Relaxed structures: Ba3SrNb2O9

In Ba3SrNb2O9, one Ba atom in 9 (12-fold site) was replaced by Rb, Y or Cs. All runs used one cell of 45 atoms, in which the atoms and the lattice relaxed.

Rb substituting for Ba (12-fold site) in Ba3SrNb2O9 (P-3m1), 1 in 9, spin-polarized, relaxed in r2SCAN:
{"group": "R-3", "cell": {"a": 10.408, "c": 22.396}, "sites": [["Ba", "6c", 0, 0, 0.3333], ["Ba", "18f", 0.0034, 0.3297, 0.2291], ["Nb", "18f", 0.0015, 0.3318, 0.056], ["O", "9e", 0, 0.5, 0], ["O", "18f", 0.001, 0.5067, 0.3327], ["O", "18f", 0.0076, 0.8221, 0.5644], ["O", "18f", 0.0205, 0.8381, 0.2376], ["O", "18f", 0.0258, 0.8224, 0.8919], ["Rb", "3a", 0, 0, 0], ["Sr", "3b", 0, 0, 0.5], ["Sr", "6c", 0, 0, 0.1664]]}

Rb substituting for Ba (12-fold site) in Ba3SrNb2O9 (P-3m1), 1 in 9, spin-polarized, relaxed in PBEsol:
{"group": "R-3", "cell": {"a": 10.327, "c": 22.271}, "sites": [["Ba", "6c", 0, 0, 0.3334], ["Ba", "18f", 0.0021, 0.3404, 0.8962], ["Nb", "18f", 0.0001, 0.6692, 0.9441], ["O", "9e", 0, 0.5, 0], ["O", "18f", 0.0004, 0.5056, 0.3329], ["O", "18f", 0.0127, 0.825, 0.5644], ["O", "18f", 0.0265, 0.8429, 0.238], ["O", "18f", 0.0326, 0.8251, 0.8909], ["Rb", "3a", 0, 0, 0], ["Sr", "3b", 0, 0, 0.5], ["Sr", "6c", 0, 0, 0.1663]]}

Y substituting for Ba (12-fold site) in Ba3SrNb2O9 (P-3m1), 1 in 9, relaxed in r2SCAN:
{"group": "R-3", "cell": {"a": 10.309, "c": 22.376}, "sites": [["Ba", "6c", 0, 0, 0.3356], ["Ba", "18f", 0.0014, 0.3391, 0.2291], ["Nb", "18f", 0.0011, 0.665, 0.6126], ["O", "9e", 0, 0.5, 0], ["O", "18f", 0.0108, 0.2001, 0.7792], ["O", "18f", 0.0136, 0.8244, 0.5642], ["O", "18f", 0.0178, 0.1647, 0.0812], ["O", "18f", 0.02, 0.5145, 0.3383], ["Sr", "3b", 0, 0, 0.5], ["Sr", "6c", 0, 0, 0.1621], ["Y", "3a", 0, 0, 0]]}

Y substituting for Ba (12-fold site) in Ba3SrNb2O9 (P-3m1), 1 in 9, relaxed in PBEsol:
{"group": "R-3", "cell": {"a": 10.237, "c": 22.241}, "sites": [["Ba", "6c", 0, 0, 0.3376], ["Ba", "18f", 0.0025, 0.3397, 0.2291], ["Nb", "18f", 0.0011, 0.6647, 0.6126], ["O", "9e", 0, 0.5, 0], ["O", "18f", 0.0097, 0.2028, 0.7816], ["O", "18f", 0.017, 0.8291, 0.5654], ["O", "18f", 0.0211, 0.5174, 0.3406], ["O", "18f", 0.0257, 0.1674, 0.0803], ["Sr", "3b", 0, 0, 0.5], ["Sr", "6c", 0, 0, 0.1617], ["Y", "3a", 0, 0, 0]]}

Cs substituting for Ba (12-fold site) in Ba3SrNb2O9 (P-3m1), 1 in 9, spin-polarized, relaxed in r2SCAN:
{"group": "R-3", "cell": {"a": 10.466, "c": 22.297}, "sites": [["Ba", "6c", 0, 0, 0.333], ["Ba", "18f", 0.0028, 0.3265, 0.2285], ["Cs", "3a", 0, 0, 0], ["Nb", "18f", 0.001, 0.6693, 0.6103], ["O", "9e", 0, 0.5, 0], ["O", "18f", 0.0003, 0.1824, 0.4366], ["O", "18f", 0.0045, 0.5108, 0.3322], ["O", "18f", 0.0197, 0.8393, 0.2378], ["O", "18f", 0.0251, 0.8182, 0.8906], ["Sr", "3b", 0, 0, 0.5], ["Sr", "6c", 0, 0, 0.1655]]}

Cs substituting for Ba (12-fold site) in Ba3SrNb2O9 (P-3m1), 1 in 9, spin-polarized, relaxed in PBEsol:
{"group": "R-3", "cell": {"a": 10.364, "c": 22.305}, "sites": [["Ba", "6c", 0, 0, 0.333], ["Ba", "18f", 0.0047, 0.6763, 0.7697], ["Cs", "3a", 0, 0, 0], ["Nb", "18f", 0.0016, 0.3288, 0.3899], ["O", "9e", 0, 0.5, 0], ["O", "18f", 0.0046, 0.5068, 0.3306], ["O", "18f", 0.012, 0.2003, 0.11], ["O", "18f", 0.0167, 0.1791, 0.7622], ["O", "18f", 0.0354, 0.1963, 0.4356], ["Sr", "3b", 0, 0, 0.5], ["Sr", "6c", 0, 0, 0.1662]]}
